Crystal record: Ga3Al3N5P (Cm)

The starting structure is that of GaN (P6_3mc), with 1/2 of the Ga replaced by Al and 1/6 of the N replaced by P in one ordered arrangement.

VASP relaxed the cell in PBEsol, with PBE PAW potentials (N, Al, P, Ga_d), a 520 eV cutoff, Gaussian smearing of 0.1 eV. A copy was also relaxed with the machine-learned potential MACE-MPA-0.

Computing times, on virtual CPUs of a shared server
Method | k-points | One run
PBEsol (VASP) | 10×10×4 | 5 min on 2 CPUs
MACE-MPA-0 | n/a | under 1 s on 1 CPU
One run is the wall time to compute the 12-atom cell from scratch, at fixed geometry with those k-points, plus any analysis of its bands, orbitals and charges, which differs between methods.

The density of states is a broadened average over interpolated bands, and can be 20% or more from the value at the Fermi level itself. The formation energy's elemental references include orthorhombic P.

Formation energy (eV/atom): PBEsol gives −0.795, MACE-MPA-0 gives −0.768
Volume per atom (Å³): PBEsol gives 12.26, MACE-MPA-0 gives 12.65
Bulk modulus (GPa): MACE-MPA-0 gives 135
Density of states within 0.4 eV of E_F (states/eV per atom): PBEsol gives 0.02

It has no band gap in PBEsol.

At 0 K, MACE-MPA-0 finds no imaginary vibration in a supercell of 24 atoms.

The crystal is monoclinic (Cm). Its primitive cell in fractional coordinates:
a, b, c = 3.255, 6.28, 7.721 Å; α, β, γ = 104.72°, 90°, 105.02°
N 0.2613 0.5227 0.4145
N 0.9928 0.9856 0.3613
N 0.9403 0.8806 0.7255
N 0.6444 0.2887 0.6754
N 0.59 0.18 0.0654
Al 0.0606 0.1212 0.6062
Al 0.4577 0.9154 0.863
Al 0.6972 0.3943 0.9286
P 0.3223 0.6447 0.0136
Ga 0.3964 0.7928 0.3113
Ga 0.7782 0.5564 0.5649
Ga 0.1088 0.2176 0.2203